Relaxed structures: PtCu

The crystal structure of PtCu at 12 GPa was changed from CsCl type to Cmmm or CuPt type. The composition was held, and the atoms and the lattice relaxed at 12 GPa within each structure's symmetry.

PtCu (Pm-3m), at 12 GPa, relaxed in r2SCAN (VASP):
{"group": "Pm-3m", "cell": {"a": 2.946}, "sites": [["Cu", "1a", 0, 0, 0], ["Pt", "1b", 0.5, 0.5, 0.5]]}

PtCu (Pm-3m), at 12 GPa, relaxed in PBEsol (VASP):
{"group": "Pm-3m", "cell": {"a": 2.93}, "sites": [["Cu", "1a", 0, 0, 0], ["Pt", "1b", 0.5, 0.5, 0.5]]}

PtCu (Pm-3m), at 12 GPa, relaxed in LAK (VASP):
{"group": "Pm-3m", "cell": {"a": 2.986}, "sites": [["Cu", "1a", 0, 0, 0], ["Pt", "1b", 0.5, 0.5, 0.5]]}

PtCu (Pm-3m), at 12 GPa, relaxed in WC (SIESTA):
{"group": "Pm-3m", "cell": {"a": 2.937}, "sites": [["Cu", "1a", 0, 0, 0], ["Pt", "1b", 0.5, 0.5, 0.5]]}

PtCu (Cmmm), at 12 GPa, relaxed in r2SCAN (VASP):
{"group": "Cmmm", "cell": {"a": 2.709, "b": 4.518, "c": 4.305}, "sites": [["Cu", "2a", 0, 0, 0], ["Pt", "2c", 0, 0.5, 0.5]]}

PtCu (Cmmm), at 12 GPa, relaxed in PBE (GPAW):
{"group": "Cmmm", "cell": {"a": 2.723, "b": 4.546, "c": 4.356}, "sites": [["Cu", "2a", 0, 0, 0], ["Pt", "2c", 0, 0.5, 0.5]]}

PtCu (Cmmm), at 12 GPa, relaxed in PBEsol (VASP):
{"group": "Cmmm", "cell": {"a": 2.69, "b": 4.491, "c": 4.29}, "sites": [["Cu", "2a", 0, 0, 0], ["Pt", "2c", 0, 0.5, 0.5]]}

PtCu (Cmmm), at 12 GPa, relaxed in LAK (VASP):
{"group": "Cmmm", "cell": {"a": 2.738, "b": 4.566, "c": 4.36}, "sites": [["Cu", "2a", 0, 0, 0], ["Pt", "2c", 0, 0.5, 0.5]]}

PtCu (Cmmm), at 12 GPa, relaxed in WC (SIESTA):
{"group": "Cmmm", "cell": {"a": 2.72, "b": 4.476, "c": 4.28}, "sites": [["Cu", "2a", 0, 0, 0], ["Pt", "2c", 0, 0.5, 0.5]]}

PtCu (R-3m), at 12 GPa, relaxed in r2SCAN (VASP):
{"group": "R-3m", "cell": {"a": 2.675, "c": 12.588}, "sites": [["Cu", "3a", 0, 0, 0], ["Pt", "3b", 0, 0, 0.5]]}

PtCu (R-3m), at 12 GPa, relaxed in PBE (GPAW):
{"group": "R-3m", "cell": {"a": 2.69, "c": 12.738}, "sites": [["Cu", "3a", 0, 0, 0], ["Pt", "3b", 0, 0, 0.5]]}

PtCu (R-3m), at 12 GPa, relaxed in LAK (VASP):
{"group": "R-3m", "cell": {"a": 2.704, "c": 12.764}, "sites": [["Cu", "3a", 0, 0, 0], ["Pt", "3b", 0, 0, 0.5]]}

PtCu (R-3m), at 12 GPa, relaxed in WC (SIESTA):
{"group": "R-3m", "cell": {"a": 2.663, "c": 12.6}, "sites": [["Cu", "3a", 0, 0, 0], ["Pt", "3b", 0, 0, 0.5]]}
